Relaxed structures: BiSb3S3Te3

One point defect at a time was put into BiSb3S3Te3: S vacancy (next to 2 Bi); Bi-on-Te antisite (5-fold site); Te interstitial. The perfect cell has 30 atoms. Its lattice was held, and the atoms relaxed.

A neutral S vacancy (next to 2 Bi) in BiSb3S3Te3 (Cm), 30-atom cell, relaxed in PBE+D3(BJ) (VASP):
29
Lattice="0.8076 0 -9.163 7.4021 -6.0731 0.0998 -7.4021 -6.0731 -0.0998" pbc="T T T"
Te -1.147 -10.087 -9.157
Te -1.162 -6.073 -9.18
Te -1.147 -2.059 -9.157
Sb -3.444 -6.073 -7.492
Sb 3.972 -8.124 -7.384
Sb 3.972 -4.022 -7.384
Bi 0.45 -7.969 -7.071
Bi 0.45 -4.177 -7.071
Bi 7.821 -6.073 -7.018
S 1.477 -10.083 -5.829
S 1.477 -2.063 -5.829
Te -2.172 -8.074 -5.69
Te -2.172 -4.072 -5.69
Te 5.201 -6.073 -5.572
Te -4.686 -6.073 -3.692
Te 2.73 -8.057 -3.563
Te 2.73 -4.09 -3.563
S -0.596 -10.134 -3.099
S -0.518 -6.073 -3.132
S -0.596 -2.012 -3.099
Sb -3.351 -8.092 -1.988
Sb -6.971 -6.073 -1.979
Sb -3.351 -4.054 -1.988
Sb 0.472 -8.086 -1.837
Sb 4.104 -6.073 -1.792
Sb 0.472 -4.06 -1.837
S 2.214 -10.107 -0.19
S 2.169 -6.073 -0.168
S 2.214 -2.039 -0.19

A neutral Bi-on-Te antisite (5-fold site) in BiSb3S3Te3 (Cm), 30-atom cell, relaxed in PBE+D3(BJ) (VASP):
30
Lattice="0.8076 0 -9.163 7.4021 -6.0731 0.0998 -7.4021 -6.0731 -0.0998" pbc="T T T"
Te -1.173 -10.093 -9.147
Te -1.12 -6.073 -9.134
Te -1.173 -2.053 -9.147
Sb -3.421 -6.073 -7.478
Sb 3.958 -8.105 -7.379
Sb 3.958 -4.041 -7.379
Bi 0.445 -8.087 -7.119
Bi 7.816 -6.073 -7.121
Bi 0.445 -4.059 -7.119
S 1.536 -10.172 -5.802
S 1.534 -6.073 -5.791
S 1.536 -1.974 -5.802
Te -2.164 -8.101 -5.663
Te -2.164 -4.045 -5.663
Te 5.241 -6.073 -5.587
Bi -4.691 -6.073 -3.895
Te 2.765 -8.087 -3.522
Te 2.765 -4.059 -3.522
S -0.603 -10.083 -3.091
S -0.566 -6.073 -3.136
S -0.603 -2.063 -3.091
Sb -3.41 -8.053 -1.983
Sb -6.924 -6.073 -1.96
Sb -3.41 -4.093 -1.983
Sb 0.423 -8.096 -1.863
Sb 0.423 -4.05 -1.863
Sb 4.089 -6.073 -1.79
S 2.186 -10.139 -0.148
S 2.229 -6.073 -0.122
S 2.186 -2.007 -0.148

A neutral Te interstitial in BiSb3S3Te3 (Cm), 30-atom cell, relaxed in PBE+D3(BJ) (VASP):
31
Lattice="0.8076 0 -9.163 7.4021 -6.0731 0.0998 -7.4021 -6.0731 -0.0998" pbc="T T T"
Te -1.148 -6.077 -9.181
Sb -3.493 -6.113 -7.597
Sb 3.867 -8.318 -7.54
Sb 3.93 -4.129 -7.506
Bi 0.451 -8.137 -7.167
Bi 0.465 -0.143 -7.23
Bi 0.442 -4.145 -7.072
Te -2.298 -8.117 -5.903
Te 5.087 -6.326 -5.872
S 1.387 -10.232 -5.818
S 1.497 -2.108 -5.765
S 1.473 -6.161 -5.722
Te -2.243 -4.134 -5.693
Te -4.566 -6.212 -3.682
Te -0.82 -11.152 -3.553
Te 2.776 -8.142 -3.575
Te 2.885 -4.101 -3.548
S -0.865 -8.748 -3.356
S -0.394 -2.155 -2.953
S -0.378 -5.923 -2.941
Sb -3.207 -4.119 -2.127
Sb -3.2 -8.181 -1.903
Sb 4.177 -6.117 -1.845
Sb -6.608 -6.375 -1.653
Sb 0.688 -4.049 -1.692
Sb 0.723 -7.814 -1.575
S 2.254 -10.219 -0.403
S 2.168 -6.117 -0.073
Te -1.991 -2.182 -0.05
Te -1.887 -10.216 -0.039
S 2.226 -2.098 -0.05
